RhNi2Zn3 (P4/mmm)

The starting structure is a calculated one from the Alexandria database (agm003437794).

How was it computed?
r2SCAN: meta-GGA DFT, gave the structure
PBEsol: plane-wave DFT, relaxed for itself

Computing times, on virtual CPUs of a shared Intel Xeon server
Method | k-points | One run
r2SCAN | 13×13×5 | 42 s on 1 CPU
PBEsol | 13×13×5 | 48 s on 1 CPU
r2SCAN+rVV10 | 13×13×5 | 38 s on 1 CPU
HSE06 | 11×11×4 | 83 s on 4 CPUs
HISS | 11×11×4 | 1.7 min on 4 CPUs
One run is the wall time to compute the 6-atom cell from scratch, at fixed geometry with those k-points, plus any analysis of its bands, orbitals and charges, which differs between methods.

The properties listed below are for a state with no moment on Ni. The plasma energy is the unscreened one, from the bands' slopes on the Fermi surface, which was sampled on a fine grid of its own, and not on the k-mesh. It is not the plasmon's energy, which is shifted by transitions between bands. Among metals that have been measured, Drude fits to optical data mostly come within 10% of such values for simple and noble metals. They are up to about 40% lower for transition metals and their compounds, and lower still for strongly correlated ones. The mean over directions is a root mean square. The resistivity is only the part that phonons cause in a perfect, ordered crystal, by the Boltzmann equation with harmonic phonons and no thermal expansion. In tests, half of 74 compounds measured 1.1 to 2 times r2SCAN's value, or 1.2 to 2.1 times PBEsol's, in part from their defects. A quarter measured more, carbides often several times as much, and a few about a third less than was computed. The mean over directions is the inverse of the mean conductivity, and is near a polycrystal's value.

Where are the atoms?
The crystal is tetragonal (P4/mmm). Its primitive cell in POSCAR format:
RhNi2Zn3
1.0
2.9254 0 0
0 2.9254 0
0 0 8.5214
Ni Zn Rh
2 3 1
Direct
0 0 0.3409
0 0 0.6591
0.5 0.5 0.5
0.5 0.5 0.1772
0.5 0.5 0.8228
0 0 0

What does the calculation predict?
Method | Formation energy (eV/atom) | Volume per atom (Å³) | Resistivity from phonons at 300 K (mean over directions), in μΩ cm | Drude plasma energy (mean over directions), in eV
r2SCAN | −0.321 | 12.15 | 6.60 | 4.81
PBEsol | −0.313 | 12.04 | 6.49 | 4.82

It has no band gap in r2SCAN. It has none in HSE06 or HISS either.

What is known of its stability?
At 0 K, r2SCAN finds no imaginary vibration in a supercell of 192 atoms.